Relaxed structures: ZrB2

Films of ZrB2 with (11-20) faces were cut to different thicknesses. Each has the bulk's composition, and bare surfaces. The in-plane lattice was held at the bulk's, and all atoms relaxed.

The (11-20) surface of ZrB2 (P6/mmm), 4.7 Å film, relaxed in r2SCAN (VASP):
9
Lattice="3.5513 0 0 0 5.487 0 0 0 16.1565" pbc="T T F"
Zr 0 2.743 6.435
B 1.776 0.863 6.597
B 1.776 4.624 6.597
Zr 0 0 8.078
B 1.776 1.854 8.078
B 1.776 3.633 8.078
B 1.776 0.863 9.56
B 1.776 4.624 9.56
Zr 0 2.743 9.722

The (11-20) surface of ZrB2 (P6/mmm), 4.7 Å film, relaxed in PBEsol (Quantum ESPRESSO):
9
Lattice="3.5054 0 0 0 5.4656 0 0 0 16.1565" pbc="T T F"
Zr 0 2.733 6.451
B 1.753 0.862 6.602
B 1.753 4.604 6.602
Zr 0 0 8.078
B 1.753 1.847 8.078
B 1.753 3.619 8.078
B 1.753 0.862 9.555
B 1.753 4.604 9.555
Zr 0 2.733 9.706

The (11-20) surface of ZrB2 (P6/mmm), 6.3 Å film, relaxed in r2SCAN (VASP):
12
Lattice="3.5513 0 0 0 5.487 0 0 0 17.7347" pbc="T T F"
Zr 0 2.743 6.399
B 1.776 0.867 6.591
B 1.776 4.62 6.591
Zr 0 0 8.04
B 1.776 1.844 8.045
B 1.776 3.643 8.045
B 1.776 0.9 9.69
Zr 0 2.743 9.694
B 1.776 4.587 9.69
B 1.776 1.877 11.144
B 1.776 3.61 11.144
Zr 0 0 11.336

The (11-20) surface of ZrB2 (P6/mmm), 6.3 Å film, relaxed in PBEsol (Quantum ESPRESSO):
12
Lattice="3.5054 0 0 0 5.4656 0 0 0 17.7347" pbc="T T F"
Zr 0 2.733 6.421
B 1.753 0.865 6.599
B 1.753 4.6 6.599
Zr 0 0 8.051
B 1.753 1.836 8.051
B 1.753 3.63 8.051
B 1.753 0.897 9.684
Zr 0 2.733 9.684
B 1.753 4.569 9.684
B 1.753 1.867 11.136
B 1.753 3.598 11.136
Zr 0 0 11.314

The (11-20) surface of ZrB2 (P6/mmm), 7.9 Å film, relaxed in r2SCAN (VASP):
15
Lattice="3.5513 0 0 0 5.487 0 0 0 19.313" pbc="T T F"
Zr 0 2.743 6.407
B 1.776 0.859 6.582
B 1.776 4.628 6.582
Zr 0 0 8.018
B 1.776 1.845 8.048
B 1.776 3.642 8.048
B 1.776 0.916 9.656
Zr 0 2.743 9.656
B 1.776 4.571 9.656
Zr 0 0 11.295
B 1.776 1.845 11.265
B 1.776 3.642 11.265
B 1.776 0.859 12.731
B 1.776 4.628 12.731
Zr 0 2.743 12.906

The (11-20) surface of ZrB2 (P6/mmm), 7.9 Å film, relaxed in PBEsol (Quantum ESPRESSO):
15
Lattice="3.5054 0 0 0 5.4656 0 0 0 19.313" pbc="T T F"
Zr 0 2.733 6.433
B 1.753 0.859 6.595
B 1.753 4.607 6.595
Zr 0 0 8.031
B 1.753 1.838 8.055
B 1.753 3.628 8.055
B 1.753 0.913 9.656
Zr 0 2.733 9.656
B 1.753 4.552 9.656
Zr 0 0 11.282
B 1.753 1.838 11.258
B 1.753 3.628 11.258
B 1.753 0.859 12.718
B 1.753 4.607 12.718
Zr 0 2.733 12.88
